Relaxed structures: Ga3As2Bi

The amount of Ge in Ga3As2Bi was varied, by putting it in place of one As atom (site 1 of 4) in cells of 24 and 12 atoms. In each cell the atoms and the lattice relaxed.

Ge substituting for As (site 1 of 4) in Ga3As2Bi (Cm), 12.5% Ge, relaxed in PBE (GPAW):
24
Lattice="0.0056 8.3115 -0.0012 2.4137 -4.1531 -7.0085 -11.0462 -2.0852 -0.0598" pbc="T T T"
Ga -8.446 -2.076 -7.021
Ga -8.43 2.065 -7.021
Bi -4.116 -4.138 -6.724
Bi -4.094 -0.02 -6.71
Ga -1.569 0.029 -5.643
Ga -1.579 4.128 -5.647
As -8.257 -4.158 -5.545
As -8.251 -0.007 -5.538
Ga -5.919 -4.154 -4.665
Ga -5.914 -0.007 -4.672
As -1.219 -2.077 -4.327
Ge -1.186 2.08 -4.332
Ga 1.144 2.075 -3.464
Ga 1.179 6.239 -3.456
As -5.365 -2.079 -3.323
As -5.4 2.076 -3.33
Ga -2.977 2.071 -2.642
Ga -2.956 -2.08 -2.514
As -9.377 -2.081 -2.112
As -9.404 2.071 -2.12
Ga -6.976 -2.095 -1.419
Ga -7.015 2.085 -1.441
Bi -2.416 0.05 -0.866
Bi -2.418 4.099 -0.871

Ge substituting for As (site 1 of 4) in Ga3As2Bi (Cm), 25% Ge, relaxed in PBE (GPAW):
12
Lattice="0.0048 4.1287 -0.009 -2.408 -0.0179 7.0014 11.1131 -2.0518 0.1029" pbc="T T T"
Ga 0.193 0.001 0.05
Bi 4.578 2.072 0.377
As 0.397 2.066 1.533
Ga 7.094 2.062 1.473
Ga 2.734 2.061 2.405
Ge 7.512 0.007 2.752
Ga 9.85 0.002 3.638
As 3.273 -0.001 3.763
Ga 5.709 -0.013 4.465
As -0.747 -0.01 4.955
Ga 1.637 -0.015 5.634
Bi 6.273 2.064 6.23
